Relaxed structures: BaCa2MgSe4

The amount of I in BaCa2MgSe4 was varied, by putting it in place of one Se atom (next to 2 Mg) in cells of 32 and 16 atoms. In each cell the atoms and the lattice relaxed.

BaCa2MgSe4 (Cmcm), relaxed in r2SCAN+rVV10:
{"group": "Cmcm", "cell": {"a": 4.264, "b": 14.356, "c": 14.547}, "sites": [["Ba", "4c", 0, 0.1193, 0.75], ["Ca", "8f", 0, 0.3714, 0.5494], ["Mg", "4c", 0, 0.1528, 0.25], ["Se", "4a", 0, 0, 0], ["Se", "4c", 0, 0.445, 0.75], ["Se", "8f", 0, 0.2628, 0.1169]]}

I substituting for Se (next to 2 Mg) in BaCa2MgSe4 (Cmcm), 6.25% I, relaxed in r2SCAN:
32
Lattice="-2.1519 7.26 0 8.5983 -0.0028 0 -4.2991 0.0014 -14.7236" pbc="T T T"
Se -4.286 0.009 -14.697
Se -0.013 0.023 -14.665
Ca -4.296 5.347 -14.166
Ca -0.007 5.413 -14.056
Se -2.161 3.484 -13.014
Se 2.154 3.503 -13.025
Ba 0.064 1.775 -11.043
Ba 4.239 1.858 -11.043
Mg -1.909 4.954 -11.043
Mg 1.907 4.966 -11.043
I -4.313 6.466 -11.043
Se 0.004 6.559 -11.043
Se -2.161 3.484 -9.071
Se 2.154 3.503 -9.06
Ca -0.007 5.413 -8.029
Ca 4.303 5.344 -7.919
Se -0.013 0.023 -7.421
Se 4.312 0.006 -7.388
Ca -2.147 1.866 -6.614
Ca 2.147 1.856 -6.61
Se -0.003 3.784 -5.642
Se 4.301 3.754 -5.599
Se 2.149 0.788 -3.685
Se 6.448 0.786 -3.677
Mg 0 2.177 -3.71
Mg 4.299 2.175 -3.652
Ba -2.151 5.525 -3.66
Ba 2.148 5.524 -3.702
Se 0.002 3.756 -1.762
Se 4.296 3.783 -1.72
Ca 6.446 1.855 -0.751
Ca 2.152 1.865 -0.748

I substituting for Se (next to 2 Mg) in BaCa2MgSe4 (Cmcm), 6.25% I, relaxed in PBEsol:
32
Lattice="-2.1332 7.1709 0 8.5229 -0.0029 0 -4.2614 0.0015 -14.5002" pbc="T T T"
Se -4.247 0.017 -14.454
Se -0.014 0.035 -14.414
Ca -4.257 5.286 -13.934
Ca -0.008 5.353 -13.828
Se -2.146 3.439 -12.822
Se 2.138 3.458 -12.836
Ba 0.057 1.797 -10.875
Ba 4.205 1.876 -10.875
Mg -1.889 4.942 -10.875
Mg 1.886 4.947 -10.875
I -4.278 6.442 -10.875
Se 0.007 6.558 -10.875
Se -2.145 3.439 -8.928
Se 2.138 3.458 -8.914
Ca -0.008 5.353 -7.922
Ca 4.266 5.284 -7.817
Se -0.014 0.035 -7.337
Se 4.276 0.014 -7.296
Ca -2.129 1.836 -6.506
Ca 2.13 1.825 -6.505
Se -0.003 3.737 -5.561
Se 4.264 3.708 -5.517
Mg 0 2.102 -3.655
Se 2.131 0.706 -3.63
Se 6.392 0.705 -3.62
Mg 4.261 2.1 -3.595
Ba -2.132 5.41 -3.604
Ba 2.129 5.409 -3.646
Se 0.002 3.709 -1.733
Se 4.259 3.735 -1.689
Ca 2.133 1.835 -0.744
Ca 6.391 1.824 -0.745

I substituting for Se (next to 2 Mg) in BaCa2MgSe4 (Cmcm), 6.25% I, relaxed in r2SCAN+rVV10:
32
Lattice="-2.1446 7.2227 0 8.5691 -0.0027 0 -4.2845 0.0014 -14.6135" pbc="T T T"
Se -4.271 0.015 -14.572
Se -0.013 0.027 -14.544
Ca -4.281 5.32 -14.049
Ca -0.007 5.386 -13.941
Se -2.154 3.459 -12.92
Se 2.148 3.479 -12.932
Ba 0.062 1.767 -10.96
Ba 4.225 1.842 -10.96
Mg -1.908 4.935 -10.96
Mg 1.906 4.946 -10.96
I -4.298 6.44 -10.96
Se 0.004 6.531 -10.96
Se -2.154 3.459 -9
Se 2.148 3.479 -8.988
Ca -0.007 5.386 -7.98
Ca 4.288 5.317 -7.871
Se -0.013 0.027 -7.376
Se 4.298 0.013 -7.349
Ca 2.141 1.847 -6.56
Ca -2.14 1.857 -6.562
Se 4.286 3.74 -5.559
Se -0.002 3.771 -5.604
Se 2.142 0.772 -3.657
Mg 0 2.159 -3.684
Ba 2.141 5.491 -3.67
Se 6.427 0.771 -3.649
Mg 4.284 2.158 -3.623
Ba -2.144 5.493 -3.637
Se 0.001 3.741 -1.747
Se 4.282 3.77 -1.703
Ca 6.425 1.845 -0.746
Ca 2.144 1.856 -0.744

I substituting for Se (next to 2 Mg) in BaCa2MgSe4 (Cmcm), 12.5% I, spin-polarized, relaxed in r2SCAN:
16
Lattice="4.2797 0 0 2.1398 7.4275 0 0 0 14.8497" pbc="T T T"
Ca 4.28 5.441 0.533
Se 2.14 3.629 1.614
Ba 4.28 2.256 3.712
Mg 2.14 5.022 3.712
I 4.28 7.005 3.712
Se 2.14 3.629 5.811
Ca 4.28 5.441 6.892
Se 2.14 7.337 7.578
Ca 2.14 1.834 8.189
Se 4.28 3.783 9.216
Se 2.14 0.752 11.137
Mg 4.28 2.164 11.137
Ba 2.14 5.6 11.137
Se 4.28 3.783 13.059
Ca 2.14 1.834 14.085
Se 2.14 7.337 14.696

I substituting for Se (next to 2 Mg) in BaCa2MgSe4 (Cmcm), 12.5% I, spin-polarized, relaxed in PBEsol:
16
Lattice="4.2508 0 0 2.1254 7.2918 0 0 0 14.5753" pbc="T T T"
Ca 4.251 5.363 0.529
Se 2.125 3.572 1.626
Ba 4.251 2.13 3.644
Mg 2.125 5.007 3.644
I 4.251 6.815 3.644
Se 2.125 3.572 5.662
Ca 4.251 5.363 6.758
Se 2.125 7.256 7.32
Ca 2.125 1.819 8.041
Se 4.251 3.721 9.032
Se 2.125 0.673 10.931
Mg 4.251 2.076 10.931
Ba 2.125 5.463 10.931
Se 4.251 3.721 12.831
Ca 2.125 1.819 13.822
Se 2.125 7.256 14.543

I substituting for Se (next to 2 Mg) in BaCa2MgSe4 (Cmcm), 12.5% I, spin-polarized, relaxed in r2SCAN+rVV10:
16
Lattice="4.2635 0 0 2.1317 7.3788 0 0 0 14.7113" pbc="T T T"
Ca 4.263 5.412 0.544
Se 2.132 3.597 1.606
Ba 4.263 2.199 3.678
Mg 2.132 4.989 3.678
I 4.263 6.921 3.678
Se 2.132 3.597 5.749
Ca 4.263 5.412 6.811
Se 2.132 7.312 7.452
Ca 2.132 1.834 8.11
Se 4.263 3.769 9.122
Se 2.132 0.739 11.033
Mg 4.263 2.148 11.033
Ba 2.132 5.564 11.033
Se 4.263 3.769 12.945
Ca 2.132 1.834 13.957
Se 2.132 7.312 14.615
